Computed properties of Pb4SnSTe4 (I4/mmm)

This crystal was derived from Pb4CdSeTe4 (I4/mmm; itself made from PbTe by substitution) by replacing Cd by Sn, then replacing Se by S.

How was it computed?
We optimised the atoms and lattice with plane-wave HSE06 in VASP, keeping the symmetry. For comparison we relaxed it with r2SCAN (VASP) and the machine-learned potential PET-OMAD-S.

Computing times, on virtual CPUs of a shared Intel Xeon server
Method | k-points | One run
HSE06 (VASP) | 3×3×3 | 5 min on 16 CPUs
r2SCAN (VASP) | 6×6×6 | 4.4 min on 2 CPUs
rSCAN (VASP) | 6×6×6 | 12 min on 2 CPUs
PET-OMAD-S | n/a | under 1 s on 1 CPU
One run is the wall time to compute the 10-atom cell from scratch, at fixed geometry with those k-points, plus any analysis of its bands, orbitals and charges, which differs between methods. Semilocal runs correct the energies, forces and stresses of HSE06 (VASP) for a coarse k-mesh, and a single run's time leaves them out.

A machine-learned potential finds that this structure, once disturbed, distorts and gains at least 12 meV per atom. Spin-orbit coupling is left out of the properties listed below, though the crystal holds Pb and Te. The formation energy's elemental references include the S8 molecule. The HSE06 k-mesh is coarse, which can put its gap about 0.1 eV off.

Where are the atoms?
data_Pb4SnSTe4
_symmetry_space_group_name_H-M 'I4/mmm'
_symmetry_Int_Tables_number 139
_cell_length_a 4.535
_cell_length_b 4.535
_cell_length_c 31.865
_cell_angle_alpha 90
_cell_angle_beta 90
_cell_angle_gamma 90
loop_
_atom_site_label
_atom_site_fract_x
_atom_site_fract_y
_atom_site_fract_z
S1 0 0 0
Sn1 0 0 0.5
Te1 0 0 0.4021
Te2 0 0 0.1975
Pb1 0 0 0.0919
Pb2 0 0 0.2986

What does the calculation predict?
Property | HSE06 | r2SCAN | PET-OMAD-S
Band gap (eV) | 0.66 | 0.55 | n/a
Formation energy (eV/atom) | −0.397 | −0.441 | −0.347
Volume per atom (Å³) | 32.76 | 33.08 | 31.65
Bulk modulus (GPa) | n/a | n/a | 41

In HSE06 the gap is direct. PBEsol in the program VASP disagrees on the band gap, giving 0.21 eV. Local-orbital LDA in the program SIESTA disagrees on the band gap, giving 0.23 eV.

What is known of its stability?
The polar vibrations of monochalcogenides of Ge, Sn or Pb are sensitive to the pseudopotential, the basis and, with a narrow gap or none, the k-mesh. Under one functional, two programs can differ on them by tens of cm⁻¹, and even on whether the cell is stable, so a difference between methods needn't come from the functional. At 0 K, PBEsol in the program VASP finds it unstable, with imaginary vibration at the zone centre (down to 120i cm⁻¹).